Computed properties of Y6Bi5Te (C2/m)

The starting structure is a calculated one from the Alexandria database (agm006121326).

Method
The geometry is from r2SCAN (our DFT code, 500 eV cutoff) under symmetry constraints. Single-point runs followed with the hybrid HISS (our DFT code). Values from PBEsol (our DFT code) and the machine-learned potential SevenNet-0 follow a separate relaxation.

Computing times, on virtual CPUs of a shared AMD EPYC server
Method | k-points | One run
r2SCAN (our DFT code) | 5×5×5 | 1.7 min on 1 CPU
r2SCAN (VASP) | 5×5×5 | not given
PBEsol (our DFT code) | 5×5×5 | 76 s on 1 CPU
r2SCAN+D3(BJ) (our DFT code) | 5×5×5 | 34 s on 2 CPUs
HSE06 (our DFT code) | 5×5×5 | 57 s on 8 CPUs
HISS (our DFT code) | 5×5×5 | 55 s on 8 CPUs
SevenNet-0 | n/a | under 1 s on 1 CPU
One run is the wall time to compute the 12-atom cell from scratch, at fixed geometry with those k-points, plus any analysis of its bands, orbitals and charges, which differs between methods.

HISS tends to make a metal's bands too wide and its moments too large, so a GGA is often nearer to measurement. HISS is a doubly range-separated hybrid on PBE, with exact exchange only at middle range. The density of states is a broadened average over interpolated bands, and can be 20% or more from the value at the Fermi level itself.

Structure
The crystal is monoclinic (C2/m). Its primitive cell in extended XYZ format, in Å:
12
Lattice="3.8557 -6.683 0.0003 3.8557 6.683 0.0003 -2.5684 0 7.274" pbc="T T T"
Y -0.024 0 5.469
Y 5.167 0 1.805
Y 1.273 2.249 1.803
Y 3.87 -2.249 5.471
Y 3.87 2.249 5.471
Y 1.273 -2.249 1.803
Te 2.571 0 3.637
Bi 0 0 0
Bi 3.856 -2.211 0
Bi 3.856 2.211 0
Bi 2.571 -4.452 3.637
Bi 2.571 4.452 3.637

Stability
At 0 K, PBEsol finds no imaginary vibration at the zone centre.

Properties
Property | r2SCAN | PBEsol | SevenNet-0 | HISS
Formation energy (eV/atom) | −1.236 | −1.055 | −1.010 | n/a
Volume per atom (Å³) | 31.24 | 29.99 | 31.52 | n/a
Bulk modulus (GPa) | n/a | 61 | 55 | n/a
Density of states within 0.4 eV of E_F (states/eV per atom) | 0.22 | 0.23 | n/a | 0.18
Shear modulus (GPa) | n/a | 35 | 18 | n/a
Debye temperature from elasticity (K) | n/a | 225 | 163 | n/a
Highest phonon at Γ (cm⁻¹) | n/a | 166 | 129 | n/a

It has no band gap in r2SCAN, and the states at the Fermi level are mainly Y d. It has none in HSE06 or HISS either.